Relaxed structures: Ga6AlSb7

Hydrostatic pressure was applied to Ga6AlSb7. The atoms and the lattice relaxed at each pressure.

Ga6AlSb7 (Imm2), relaxed in LAK (VASP):
{"group": "Imm2", "cell": {"a": 4.436, "b": 30.959, "c": 6.262}, "sites": [["Al", "2b", 0, 0.5, 0.9991], ["Ga", "4d", 0, 0.0714, 0.9993], ["Ga", "4d", 0, 0.2142, 0.0016], ["Ga", "4d", 0, 0.3571, 0.0008], ["Sb", "2a", 0, 0, 0.7481], ["Sb", "4d", 0, 0.1429, 0.7499], ["Sb", "4d", 0, 0.2856, 0.7508], ["Sb", "4d", 0, 0.4285, 0.7491]]}

Ga6AlSb7 (Imm2), relaxed in LDA (CP2K):
{"group": "Imm2", "cell": {"a": 4.295, "b": 30.013, "c": 6.054}, "sites": [["Al", "2b", 0, 0.5, 0.0009], ["Ga", "4d", 0, 0.0718, 0.0003], ["Ga", "4d", 0, 0.2142, 0.0001], ["Ga", "4d", 0, 0.3568, 0.9999], ["Sb", "2a", 0, 0, 0.7523], ["Sb", "4d", 0, 0.143, 0.7491], ["Sb", "4d", 0, 0.2856, 0.7495], ["Sb", "4d", 0, 0.4282, 0.7495]]}

Ga6AlSb7 (Imm2), at 1.5 GPa, relaxed in r2SCAN (VASP):
{"group": "Imm2", "cell": {"a": 4.31, "b": 30.137, "c": 6.08}, "sites": [["Al", "2b", 0, 0.5, 0.9992], ["Ga", "4d", 0, 0.0719, 0.9999], ["Ga", "4d", 0, 0.2142, 0.9998], ["Ga", "4d", 0, 0.3568, 0.0002], ["Sb", "2a", 0, 0, 0.2472], ["Sb", "4d", 0, 0.143, 0.251], ["Sb", "4d", 0, 0.2855, 0.2503], ["Sb", "4d", 0, 0.4281, 0.2506]]}

Ga6AlSb7 (Imm2), at 1.5 GPa, relaxed in PBEsol (VASP):
{"group": "Imm2", "cell": {"a": 4.297, "b": 30.025, "c": 6.056}, "sites": [["Al", "2b", 0, 0.5, 0.9992], ["Ga", "4d", 0, 0.0719, 0.9996], ["Ga", "4d", 0, 0.2142, 0.9999], ["Ga", "4d", 0, 0.3567, 0.0001], ["Sb", "2a", 0, 0, 0.2464], ["Sb", "4d", 0, 0.143, 0.2511], ["Sb", "4d", 0, 0.2855, 0.2507], ["Sb", "4d", 0, 0.4279, 0.2507]]}

Ga6AlSb7 (Imm2), at 1.5 GPa, relaxed in LAK (VASP):
{"group": "Imm2", "cell": {"a": 4.392, "b": 30.674, "c": 6.201}, "sites": [["Al", "2b", 0, 0.5, 0.0008], ["Ga", "4d", 0, 0.0715, 0.0007], ["Ga", "4d", 0, 0.2142, 0.999], ["Ga", "4d", 0, 0.3569, 0.9989], ["Sb", "2a", 0, 0, 0.2514], ["Sb", "4d", 0, 0.1429, 0.2502], ["Sb", "4d", 0, 0.2856, 0.2496], ["Sb", "4d", 0, 0.4284, 0.2506]]}

Ga6AlSb7 (Imm2), at 1.5 GPa, relaxed in LDA (CP2K):
{"group": "Imm2", "cell": {"a": 4.259, "b": 29.764, "c": 6.003}, "sites": [["Al", "2b", 0, 0.5, 0.0008], ["Ga", "4d", 0, 0.0718, 0.0003], ["Ga", "4d", 0, 0.2142, 0.0002], ["Ga", "4d", 0, 0.3568, 0.9999], ["Sb", "2a", 0, 0, 0.7524], ["Sb", "4d", 0, 0.143, 0.749], ["Sb", "4d", 0, 0.2855, 0.7495], ["Sb", "4d", 0, 0.4282, 0.7495]]}

Ga6AlSb7 (Imm2), at 3 GPa, relaxed in r2SCAN (VASP):
{"group": "Imm2", "cell": {"a": 4.277, "b": 29.902, "c": 6.033}, "sites": [["Al", "2b", 0, 0.5, 0.9991], ["Ga", "4d", 0, 0.0719, 0.9997], ["Ga", "4d", 0, 0.2142, 0.9999], ["Ga", "4d", 0, 0.3567, 0.0002], ["Sb", "2a", 0, 0, 0.2469], ["Sb", "4d", 0, 0.143, 0.251], ["Sb", "4d", 0, 0.2855, 0.2506], ["Sb", "4d", 0, 0.4281, 0.2504]]}

Ga6AlSb7 (Imm2), at 3 GPa, relaxed in PBEsol (VASP):
{"group": "Imm2", "cell": {"a": 4.263, "b": 29.786, "c": 6.007}, "sites": [["Al", "2b", 0, 0.5, 0.9992], ["Ga", "4d", 0, 0.0719, 0.9996], ["Ga", "4d", 0, 0.2142, 0], ["Ga", "4d", 0, 0.3567, 0.0001], ["Sb", "2a", 0, 0, 0.2462], ["Sb", "4d", 0, 0.143, 0.2512], ["Sb", "4d", 0, 0.2855, 0.2508], ["Sb", "4d", 0, 0.4279, 0.2506]]}

Ga6AlSb7 (Imm2), at 3 GPa, relaxed in LAK (VASP):
{"group": "Imm2", "cell": {"a": 4.353, "b": 30.424, "c": 6.147}, "sites": [["Al", "2b", 0, 0.5, 0.9999], ["Ga", "4d", 0, 0.0716, 0.0002], ["Ga", "4d", 0, 0.2143, 0.0008], ["Ga", "4d", 0, 0.3569, 0.9984], ["Sb", "2a", 0, 0, 0.25], ["Sb", "4d", 0, 0.143, 0.2501], ["Sb", "4d", 0, 0.2858, 0.2507], ["Sb", "4d", 0, 0.4284, 0.2499]]}

Ga6AlSb7 (Imm2), at 3 GPa, relaxed in LDA (CP2K):
{"group": "Imm2", "cell": {"a": 4.227, "b": 29.54, "c": 5.958}, "sites": [["Al", "2b", 0, 0.5, 0.9992], ["Ga", "4d", 0, 0.0718, 0.9997], ["Ga", "4d", 0, 0.2142, 0.9998], ["Ga", "4d", 0, 0.3568, 0.0001], ["Sb", "2a", 0, 0, 0.2476], ["Sb", "4d", 0, 0.143, 0.251], ["Sb", "4d", 0, 0.2855, 0.2505], ["Sb", "4d", 0, 0.4282, 0.2504]]}

Ga6AlSb7 (Imm2), at 6 GPa, relaxed in r2SCAN (VASP):
{"group": "Imm2", "cell": {"a": 4.22, "b": 29.5, "c": 5.951}, "sites": [["Al", "2b", 0, 0.5, 0.9991], ["Ga", "4d", 0, 0.0719, 0.9995], ["Ga", "4d", 0, 0.2143, 0.0002], ["Ga", "4d", 0, 0.3566, 0.0002], ["Sb", "2a", 0, 0, 0.2465], ["Sb", "4d", 0, 0.143, 0.2511], ["Sb", "4d", 0, 0.2855, 0.251], ["Sb", "4d", 0, 0.428, 0.2502]]}

Ga6AlSb7 (Imm2), at 6 GPa, relaxed in PBEsol (VASP):
{"group": "Imm2", "cell": {"a": 4.205, "b": 29.38, "c": 5.924}, "sites": [["Al", "2b", 0, 0.5, 0.0007], ["Ga", "4d", 0, 0.0719, 0.0005], ["Ga", "4d", 0, 0.2142, 0], ["Ga", "4d", 0, 0.3566, 0.9999], ["Sb", "2a", 0, 0, 0.754], ["Sb", "4d", 0, 0.143, 0.7487], ["Sb", "4d", 0, 0.2854, 0.749], ["Sb", "4d", 0, 0.4279, 0.7495]]}

Ga6AlSb7 (Imm2), at 6 GPa, relaxed in LAK (VASP):
{"group": "Imm2", "cell": {"a": 4.286, "b": 30.021, "c": 6.054}, "sites": [["Al", "2b", 0, 0.5, 0.9997], ["Ga", "4d", 0, 0.0708, 0.9994], ["Ga", "4d", 0, 0.2141, 0.0009], ["Ga", "4d", 0, 0.357, 0.0005], ["Sb", "2a", 0, 0, 0.2506], ["Sb", "4d", 0, 0.1424, 0.2494], ["Sb", "4d", 0, 0.2856, 0.2502], ["Sb", "4d", 0, 0.4285, 0.2495]]}

Ga6AlSb7 (Imm2), at 6 GPa, relaxed in LDA (CP2K):
{"group": "Imm2", "cell": {"a": 4.173, "b": 29.156, "c": 5.879}, "sites": [["Al", "2b", 0, 0.5, 0.9992], ["Ga", "4d", 0, 0.0718, 0.9996], ["Ga", "4d", 0, 0.2142, 0.9998], ["Ga", "4d", 0, 0.3568, 0.0002], ["Sb", "2a", 0, 0, 0.2477], ["Sb", "4d", 0, 0.143, 0.2511], ["Sb", "4d", 0, 0.2855, 0.2506], ["Sb", "4d", 0, 0.4281, 0.2503]]}
